Relaxed structures: Ta2Fe3Ga

Films of Ta2Fe3Ga with (10-10) faces were cut to different thicknesses. Each has the bulk's composition, and bare surfaces. Indices refer to the conventional cell of the ordered crystal (P63/mmc). The in-plane lattice was held at the bulk's, and all atoms relaxed.

The (10-10) surface of Ta2Fe3Ga (P63/mmc), 4.2 Å film, spin-polarized, relaxed in r2SCAN:
12
Lattice="4.8385 0 0 0 8.0315 0 0 0 15.8794" pbc="T T F"
Fe 2.419 2.008 6.243
Ta 0 0.54 6.73
Ta 0 3.475 6.73
Fe 1.131 6.024 7.373
Fe 3.707 6.024 7.373
Ga 2.419 0 7.94
Ga 2.419 4.016 7.94
Fe 1.131 2.008 8.507
Fe 3.707 2.008 8.507
Ta 0 4.556 9.149
Ta 0 7.491 9.149
Fe 2.419 6.024 9.637

The (10-10) surface of Ta2Fe3Ga (P63/mmc), 4.2 Å film, spin-polarized, relaxed in PBEsol:
12
Lattice="4.8046 0 0 0 7.872 0 0 0 15.8794" pbc="T T F"
Fe 2.402 1.968 6.41
Ta 0 0.505 6.712
Ta 0 3.431 6.712
Fe 1.102 5.904 7.435
Fe 3.703 5.904 7.435
Ga 2.402 0 7.94
Ga 2.402 3.936 7.94
Fe 1.102 1.968 8.445
Fe 3.703 1.968 8.445
Ta 0 4.441 9.167
Ta 0 7.367 9.167
Fe 2.402 5.904 9.47

The (10-10) surface of Ta2Fe3Ga (P63/mmc), 8.3 Å film, spin-polarized, relaxed in r2SCAN:
24
Lattice="4.8385 0 0 0 8.0315 0 0 0 20.0409" pbc="T T F"
Fe 2.419 2.008 6.379
Ta 0 0.582 6.696
Ta 0 3.434 6.696
Fe 1.113 6.024 7.163
Fe 3.725 6.024 7.163
Ga 2.419 4.038 7.893
Ga 2.419 8.01 7.893
Fe 1.189 2.008 8.642
Fe 3.649 2.008 8.642
Ta 0 4.521 9.336
Ta 0 7.526 9.336
Fe 2.419 6.024 9.365
Ta 2.419 0.505 10.705
Fe 0 2.008 10.676
Ta 2.419 3.51 10.705
Fe 1.23 6.024 11.399
Fe 3.608 6.024 11.399
Ga 0 0.022 12.148
Ga 0 3.994 12.148
Fe 1.306 2.008 12.878
Fe 3.532 2.008 12.878
Ta 2.419 4.598 13.345
Ta 2.419 7.449 13.345
Fe 0 6.024 13.661

The (10-10) surface of Ta2Fe3Ga (P63/mmc), 8.3 Å film, spin-polarized, relaxed in PBEsol:
24
Lattice="4.8046 0 0 0 7.872 0 0 0 20.0409" pbc="T T F"
Fe 2.402 1.968 6.45
Ta 0 0.561 6.733
Ta 0 3.375 6.733
Fe 1.076 5.904 7.336
Fe 3.729 5.904 7.336
Ga 2.402 3.964 7.879
Ga 2.402 7.844 7.879
Fe 1.183 1.968 8.619
Fe 3.622 1.968 8.619
Ta 0 4.438 9.36
Fe 2.402 5.904 9.404
Ta 0 7.37 9.36
Fe 0 1.968 10.637
Ta 2.402 0.502 10.681
Ta 2.402 3.434 10.681
Fe 1.219 5.904 11.421
Fe 3.585 5.904 11.421
Ga 0 0.028 12.162
Ga 0 3.908 12.162
Fe 1.327 1.968 12.704
Fe 3.478 1.968 12.704
Ta 2.402 4.497 13.308
Ta 2.402 7.311 13.308
Fe 0 5.904 13.591

The (10-10) surface of Ta2Fe3Ga (P63/mmc), 12.5 Å film, spin-polarized, relaxed in r2SCAN:
36
Lattice="4.8385 0 0 0 8.0315 0 0 0 24.2024" pbc="T T F"
Fe 2.419 2.008 6.374
Ta 0 0.585 6.684
Ta 0 3.431 6.684
Fe 1.116 6.024 7.147
Fe 3.722 6.024 7.147
Ga 2.419 4.035 7.88
Ga 2.419 8.013 7.88
Fe 1.189 2.008 8.639
Fe 3.65 2.008 8.639
Ta 0 4.525 9.314
Ta 0 7.522 9.314
Fe 2.419 6.024 9.351
Ta 2.419 0.512 10.693
Fe 0 2.008 10.654
Ta 2.419 3.504 10.693
Fe 1.253 6.024 11.388
Fe 3.586 6.024 11.388
Ga 0 0 12.101
Ga 0 4.016 12.101
Fe 1.253 2.008 12.815
Fe 3.586 2.008 12.815
Ta 2.419 4.528 13.509
Fe 0 6.024 13.548
Ta 2.419 7.519 13.509
Ta 0 0.51 14.888
Fe 2.419 2.008 14.852
Ta 0 3.506 14.888
Fe 1.189 6.024 15.563
Fe 3.65 6.024 15.563
Ga 2.419 0.019 16.322
Ga 2.419 3.997 16.322
Fe 1.116 2.008 17.056
Fe 3.722 2.008 17.056
Ta 0 4.6 17.518
Ta 0 7.447 17.518
Fe 2.419 6.024 17.828

The (10-10) surface of Ta2Fe3Ga (P63/mmc), 12.5 Å film, spin-polarized, relaxed in PBEsol:
36
Lattice="4.8046 0 0 0 7.872 0 0 0 24.2024" pbc="T T F"
Fe 2.402 1.968 6.458
Ta 0 0.567 6.737
Ta 0 3.369 6.737
Fe 1.079 5.904 7.322
Fe 3.726 5.904 7.322
Ga 2.402 3.959 7.886
Ga 2.402 7.849 7.886
Fe 1.186 1.968 8.63
Fe 3.619 1.968 8.63
Ta 0 4.43 9.355
Fe 2.402 5.904 9.386
Ta 0 7.378 9.355
Fe 0 1.968 10.634
Ta 2.402 0.515 10.711
Ta 2.402 3.421 10.711
Fe 1.249 5.904 11.396
Fe 3.555 5.904 11.396
Ga 0 0 12.101
Ga 0 3.936 12.101
Fe 1.249 1.968 12.807
Fe 3.555 1.968 12.807
Ta 2.402 4.451 13.491
Ta 2.402 7.357 13.491
Fe 0 5.904 13.568
Ta 0 0.494 14.848
Fe 2.402 1.968 14.817
Ta 0 3.442 14.848
Fe 1.186 5.904 15.572
Fe 3.619 5.904 15.572
Ga 2.402 0.023 16.316
Ga 2.402 3.913 16.316
Fe 1.079 1.968 16.881
Fe 3.726 1.968 16.881
Ta 0 4.503 17.465
Ta 0 7.305 17.465
Fe 2.402 5.904 17.744
